Relaxed structures: YSc2AlN4

In YSc2AlN4, one Al atom in 4 was replaced by Si or Ga. All runs used one cell of 32 atoms, in which the atoms and the lattice relaxed.

Si substituting for Al in YSc2AlN4 (P2/m), 1 in 4, relaxed in LDA (VASP):
{"group": "C2/m", "cell": {"a": 12.579, "b": 6.277, "c": 8.968, "beta": 90.25}, "sites": [["Al", "2b", 0, 0.5, 0], ["Al", "4i", 0.2479, 0, 0.5102], ["N", "4i", 0.0054, 0.5, 0.7524], ["N", "4i", 0.006, 0, 0.7591], ["N", "4i", 0.2432, 0.5, 0.7617], ["N", "4i", 0.2445, 0, 0.7469], ["N", "8j", 0.1113, 0.2357, 0.9946], ["N", "8j", 0.1326, 0.2478, 0.5058], ["Sc", "2c", 0, 0, 0.5], ["Sc", "2d", 0, 0.5, 0.5], ["Sc", "4i", 0.2478, 0, 0.9986], ["Sc", "8j", 0.1248, 0.2517, 0.7503], ["Si", "2a", 0, 0, 0], ["Y", "8j", 0.1252, 0.2488, 0.2504]]}

Ga substituting for Al in YSc2AlN4 (P2/m), 1 in 4, relaxed in LDA (VASP):
{"group": "C2/m", "cell": {"a": 12.597, "b": 6.325, "c": 9.013, "beta": 90.53}, "sites": [["Al", "2b", 0, 0.5, 0], ["Al", "4i", 0.2488, 0.5, 0.5038], ["Ga", "2a", 0, 0, 0], ["N", "4i", 0.006, 0.5, 0.7491], ["N", "4i", 0.0063, 0, 0.7417], ["N", "4i", 0.2442, 0, 0.7537], ["N", "4i", 0.2451, 0.5, 0.7483], ["N", "8j", 0.1194, 0.2564, 0.9941], ["N", "8j", 0.1328, 0.2522, 0.505], ["Sc", "2c", 0, 0, 0.5], ["Sc", "2d", 0, 0.5, 0.5], ["Sc", "4i", 0.2496, 0.5, 0.0004], ["Sc", "8j", 0.1257, 0.2498, 0.7486], ["Y", "8j", 0.1244, 0.2502, 0.2499]]}
